Crystal record: SnZrS2Te2 (P2/m)

This crystal was derived from HfZrS2Te2 (P2/m; itself made from HfS2 by substitution) by replacing Hf by Sn.

Method
Structure relaxed by r2SCAN+D3(BJ) in the program VASP. Also run on that structure: LDA (GPAW) and all-electron LDA (VWN) (FLEUR). Relaxed separately: rev-vdW-DF2 (VASP).

Computing times, on virtual CPUs of a shared Intel Xeon server
Method | k-points | One run
r2SCAN+D3(BJ) (VASP) | 6×10×6 | not given
r2SCAN+D3(BJ) (GPAW) | 6×10×6 | 4.7 min on 8 CPUs
rev-vdW-DF2 (VASP) | 6×10×6 | not given
LDA (GPAW) | 6×10×6 | 6.7 min on 2 CPUs
LDA (VWN) (FLEUR) | 6×10×6 | not given
r2SCAN+rVV10 (VASP) | 6×10×6 | not given
HSE06 (VASP) | 3×5×3 | not given
One run is the wall time to compute the 6-atom cell from scratch, at fixed geometry with those k-points, plus any analysis of its bands, orbitals and charges, which differs between methods.

The formation energy's elemental references include the S8 molecule. The density of states is a broadened average over interpolated bands, and can be 20% or more from the value at the Fermi level itself.

Structure
The crystal is monoclinic (P2/m). Its primitive cell in POSCAR format:
SnZrS2Te2
1.0
6.5502 0 0.4356
0 3.7682 0
0.4292 0 6.8836
S Zr Te Sn
2 1 2 1
Direct
0.2057 0.5 0.8133
0.7943 0.5 0.1867
0 0 0
0.7124 0 0.7008
0.2876 0 0.2992
0 0.5 0.5

Properties
Formation energy (eV/atom): r2SCAN+D3(BJ) gives −0.871, rev-vdW-DF2 gives −0.770
Volume per atom (Å³): r2SCAN+D3(BJ) gives 28.20, rev-vdW-DF2 gives 27.88
Density of states at E_F (states/eV per atom): r2SCAN+D3(BJ) gives 0.21, rev-vdW-DF2 gives 0.32, LDA gives 0.29, LDA (VWN) gives 0.28

It has no band gap in r2SCAN+D3(BJ), and the states at the Fermi level are mainly Te p.